Relaxed structures: CdHfO3

In CdHfO3, one Hf atom in 6 was replaced by In or Ta. All runs used one cell of 30 atoms, in which the atoms and the lattice relaxed.

In substituting for Hf in CdHfO3 (R3c), 1 in 6, spin-polarized, relaxed in PBEsol (VASP):
30
Lattice="-2.7645 4.7882 0 5.529 0 0 0 0 -14.4353" pbc="T T T"
Cd 0 3.192 -13.815
O 1.796 0.307 -13.381
O 4.365 1.401 -13.381
O 2.133 3.08 -13.381
In 0 0 -12.274
Cd 2.764 1.596 -11.539
O 0.65 1.565 -10.877
O -1.734 3.443 -10.877
O 1.084 4.569 -10.877
Hf 0 3.192 -9.849
Cd 0 0 -9.101
O -1.027 1.903 -8.486
O 1.63 2.948 -8.486
O -0.603 4.726 -8.486
Hf 2.764 1.596 -7.46
Cd 0 3.192 -6.615
O 3.797 0.315 -6.109
O 1.138 1.342 -6.109
O 3.358 3.131 -6.109
Hf 0 0 -5.068
Cd 2.764 1.596 -4.213
O -0.59 1.54 -3.732
O 1.726 3.507 -3.732
O -1.135 4.529 -3.732
Hf 0 3.192 -2.669
Cd 0 0 -1.819
O 1.037 1.904 -1.356
O -1.634 2.938 -1.356
O 0.597 4.734 -1.356
Hf 2.764 1.596 -0.29

Ta substituting for Hf in CdHfO3 (R3c), 1 in 6, relaxed in PBEsol (VASP):
30
Lattice="-2.7756 4.8075 0 5.5513 0 0 0 0 -14.1318" pbc="T T T"
Cd 0 3.205 -13.455
O 1.643 0.347 -13.064
O 4.43 1.25 -13.064
O 2.254 3.211 -13.064
Ta 0 0 -12.033
Cd 2.776 1.603 -10.979
O 0.515 1.539 -10.806
O -1.7 3.593 -10.806
O 1.186 4.484 -10.806
Hf 0 3.205 -9.692
Cd 0 0 -8.708
O -1.076 1.932 -8.438
O 1.64 2.91 -8.438
O -0.565 4.773 -8.438
Hf 2.776 1.603 -7.323
Cd 0 3.205 -6.42
O 3.841 0.323 -6.044
O 1.135 1.32 -6.044
O 3.351 3.165 -6.044
Hf 0 0 -4.954
Cd 2.776 1.603 -4.077
O -0.582 1.554 -3.651
O 1.721 3.527 -3.651
O -1.139 4.535 -3.651
Hf 0 3.205 -2.593
Cd 0 0 -1.699
O 1.055 1.932 -1.266
O -1.63 2.928 -1.266
O 0.575 4.755 -1.266
Hf 2.776 1.603 -0.24
